Crystal record: V2PdNiSi2 (R3m)

V2PdNiSi2 was derived from V2RuNiSi2 (R3m; itself made from CoSi2 by substitution) by replacing Ru by Pd.

How was it computed?
Structure relaxed by PBEsol in the program VASP. Relaxed separately: the machine-learned potential PET-OMat-S.

Computing times, on virtual CPUs of a shared server
Method | k-points | Work | Runs | Total CPU time
PBEsol (VASP) | 11×11×11 | 4 cells of 6 atoms, relaxed | 37 | 3.9 h
PET-OMat-S | n/a | 4 cells of 6 atoms, relaxed, with phonons and elastic constants | 206 | 2 min
This crystal was computed as one of a series. A total includes any relaxation, mostly from another method's geometry, and further runs for band edges, spin states, other properties or references, whose cells and meshes can differ.

The density of states is a broadened average over interpolated bands, and can be 20% or more from the value at the Fermi level itself. Bulk V2PdNiSi2 was computed with parallel spins. At its relaxed geometry under PBEsol, one antiparallel start ends within 15 meV per magnetic atom, so the true order is left open.

Where are the atoms?
The crystal is trigonal (R3m). Its primitive cell in POSCAR format:
V2PdNiSi2
1.0
-3.8442 0 0
1.9221 -3.3292 0
1.9221 1.1097 6.8156
Si V Ni Pd
2 2 1 1
Direct
0.7641 0.382 0.1461
0.258 0.129 0.3871
0.7454 0.8727 0.6181
0.2329 0.6164 0.8493
0.9874 0.4937 0.481
0.0122 0.0061 0.0184

What does the calculation predict?
Formation energy (eV/atom): PBEsol gives −0.070, PET-OMat-S gives −0.037
Spin moment per atom (μB): PBEsol gives 0.18
Volume per atom (Å³): PBEsol gives 14.54, PET-OMat-S gives 15.07
Bulk modulus (GPa): PET-OMat-S gives 141
Density of states at E_F (states/eV per atom): PBEsol gives 0.81

It has no band gap in PBEsol, and the states at the Fermi level are mainly V d.

What is known of its stability?
At 0 K, PET-OMat-S finds no imaginary vibration in a supercell of 24 atoms.